Relaxed structures: Mg3ZnO4

A uniaxial stress strained Mg3ZnO4 along [0001]. Positive strain is tensile. Indices refer to the conventional cell of the ordered crystal (R-3m). On the cubic axes of the simpler crystal in which Mg and Zn aren't told apart, [0001] is of the type <111>. The atoms and the rest of the lattice relaxed, so that the only stress is the imposed one.

Mg3ZnO4 (R-3m), -0.5% uniaxial strain along [0001], relaxed in PBE (Quantum ESPRESSO) (doubtful):
{"group": "R-3m", "cell": {"a": 3.027, "c": 29.435}, "sites": [["Mg", "3b", 0, 0, 0.5], ["Mg", "6c", 0, 0, 0.2496], ["O", "6c", 0, 0, 0.1252], ["O", "6c", 0, 0, 0.3766], ["Zn", "3a", 0, 0, 0]]}

Mg3ZnO4 (R-3m), +0.5% uniaxial strain along [0001], relaxed in PBE (Quantum ESPRESSO) (doubtful):
{"group": "R-3m", "cell": {"a": 3.022, "c": 29.731}, "sites": [["Mg", "3b", 0, 0, 0.5], ["Mg", "6c", 0, 0, 0.2496], ["O", "6c", 0, 0, 0.1252], ["O", "6c", 0, 0, 0.3766], ["Zn", "3a", 0, 0, 0]]}

Mg3ZnO4 (R-3m), +1% uniaxial strain along [0001], relaxed in PBE (Quantum ESPRESSO) (doubtful):
{"group": "R-3m", "cell": {"a": 3.02, "c": 29.879}, "sites": [["Mg", "3b", 0, 0, 0.5], ["Mg", "6c", 0, 0, 0.2496], ["O", "6c", 0, 0, 0.1253], ["O", "6c", 0, 0, 0.3767], ["Zn", "3a", 0, 0, 0]]}

Mg3ZnO4 (R-3m), +1% uniaxial strain along [0001], other dimensions held, relaxed in PBE (Quantum ESPRESSO) (doubtful):
{"group": "R-3m", "cell": {"a": 3.026, "c": 29.879}, "sites": [["Mg", "3b", 0, 0, 0.5], ["Mg", "6c", 0, 0, 0.2496], ["O", "6c", 0, 0, 0.1252], ["O", "6c", 0, 0, 0.3766], ["Zn", "3a", 0, 0, 0]]}
